Relaxed structures: Ga3N2As

Biaxial strain was applied to Ga3N2As in the (0001) plane. Positive strain is tensile. Indices refer to the conventional cell of the ordered crystal (P3m1). The atoms and the rest of the lattice relaxed, so that the only stress is the imposed one.

Ga3N2As (P3m1), -1% biaxial strain in the (0001) plane, relaxed in r2SCAN (VASP):
{"group": "P3m1", "cell": {"a": 3.405, "c": 8.695}, "sites": [["As", "1b", "1/3", "2/3", 0.9089], ["Ga", "1a", 0, 0, 0.0463], ["Ga", "1b", "1/3", "2/3", 0.6274], ["Ga", "1c", "2/3", "1/3", 0.3358], ["N", "1a", 0, 0, 0.27], ["N", "1c", "2/3", "1/3", 0.5615]]}

Ga3N2As (P3m1), -1% biaxial strain in the (0001) plane, relaxed in PBEsol (Quantum ESPRESSO):
{"group": "P3m1", "cell": {"a": 3.384, "c": 8.758}, "sites": [["As", "1b", "1/3", "2/3", 0.9068], ["Ga", "1a", 0, 0, 0.0497], ["Ga", "1b", "1/3", "2/3", 0.6248], ["Ga", "1c", "2/3", "1/3", 0.3365], ["N", "1a", 0, 0, 0.271], ["N", "1c", "2/3", "1/3", 0.5611]]}

Ga3N2As (P3m1), -0.5% biaxial strain in the (0001) plane, relaxed in r2SCAN (VASP):
{"group": "P3m1", "cell": {"a": 3.422, "c": 8.673}, "sites": [["As", "1b", "1/3", "2/3", 0.9094], ["Ga", "1a", 0, 0, 0.0458], ["Ga", "1b", "1/3", "2/3", 0.6273], ["Ga", "1c", "2/3", "1/3", 0.3356], ["N", "1a", 0, 0, 0.2701], ["N", "1c", "2/3", "1/3", 0.5617]]}

Ga3N2As (P3m1), -0.5% biaxial strain in the (0001) plane, relaxed in PBEsol (Quantum ESPRESSO):
{"group": "P3m1", "cell": {"a": 3.402, "c": 8.729}, "sites": [["As", "1b", "1/3", "2/3", 0.9074], ["Ga", "1a", 0, 0, 0.0491], ["Ga", "1b", "1/3", "2/3", 0.6249], ["Ga", "1c", "2/3", "1/3", 0.3362], ["N", "1a", 0, 0, 0.2711], ["N", "1c", "2/3", "1/3", 0.5613]]}

Ga3N2As (P3m1), +0.5% biaxial strain in the (0001) plane, relaxed in r2SCAN (VASP):
{"group": "P3m1", "cell": {"a": 3.456, "c": 8.632}, "sites": [["As", "1b", "1/3", "2/3", 0.9104], ["Ga", "1a", 0, 0, 0.0449], ["Ga", "1b", "1/3", "2/3", 0.6271], ["Ga", "1c", "2/3", "1/3", 0.3353], ["N", "1a", 0, 0, 0.2703], ["N", "1c", "2/3", "1/3", 0.5621]]}

Ga3N2As (P3m1), +0.5% biaxial strain in the (0001) plane, relaxed in PBEsol (Quantum ESPRESSO):
{"group": "P3m1", "cell": {"a": 3.436, "c": 8.677}, "sites": [["As", "1b", "1/3", "2/3", 0.9086], ["Ga", "1a", 0, 0, 0.0477], ["Ga", "1b", "1/3", "2/3", 0.625], ["Ga", "1c", "2/3", "1/3", 0.3358], ["N", "1a", 0, 0, 0.2712], ["N", "1c", "2/3", "1/3", 0.5618]]}

Ga3N2As (P3m1), +1% biaxial strain in the (0001) plane, relaxed in r2SCAN (VASP):
{"group": "P3m1", "cell": {"a": 3.473, "c": 8.613}, "sites": [["As", "1b", "1/3", "2/3", 0.9109], ["Ga", "1a", 0, 0, 0.0444], ["Ga", "1b", "1/3", "2/3", 0.627], ["Ga", "1c", "2/3", "1/3", 0.3351], ["N", "1a", 0, 0, 0.2704], ["N", "1c", "2/3", "1/3", 0.5622]]}

Ga3N2As (P3m1), +1% biaxial strain in the (0001) plane, relaxed in PBEsol (Quantum ESPRESSO):
{"group": "P3m1", "cell": {"a": 3.453, "c": 8.653}, "sites": [["As", "1b", "1/3", "2/3", 0.9091], ["Ga", "1a", 0, 0, 0.0472], ["Ga", "1b", "1/3", "2/3", 0.625], ["Ga", "1c", "2/3", "1/3", 0.3356], ["N", "1a", 0, 0, 0.2713], ["N", "1c", "2/3", "1/3", 0.562]]}

Ga3N2As (P3m1), +1% biaxial strain in the (0001) plane, other dimensions held, relaxed in r2SCAN (VASP):
{"group": "P3m1", "cell": {"a": 3.473, "c": 8.649}, "sites": [["As", "1b", "1/3", "2/3", 0.9109], ["Ga", "1a", 0, 0, 0.0447], ["Ga", "1b", "1/3", "2/3", 0.627], ["Ga", "1c", "2/3", "1/3", 0.3353], ["N", "1a", 0, 0, 0.2701], ["N", "1c", "2/3", "1/3", 0.562]]}

Ga3N2As (P3m1), +1% biaxial strain in the (0001) plane, other dimensions held, relaxed in PBEsol (Quantum ESPRESSO):
{"group": "P3m1", "cell": {"a": 3.453, "c": 8.703}, "sites": [["As", "1b", "1/3", "2/3", 0.9091], ["Ga", "1a", 0, 0, 0.0476], ["Ga", "1b", "1/3", "2/3", 0.6249], ["Ga", "1c", "2/3", "1/3", 0.3358], ["N", "1a", 0, 0, 0.2709], ["N", "1c", "2/3", "1/3", 0.5616]]}
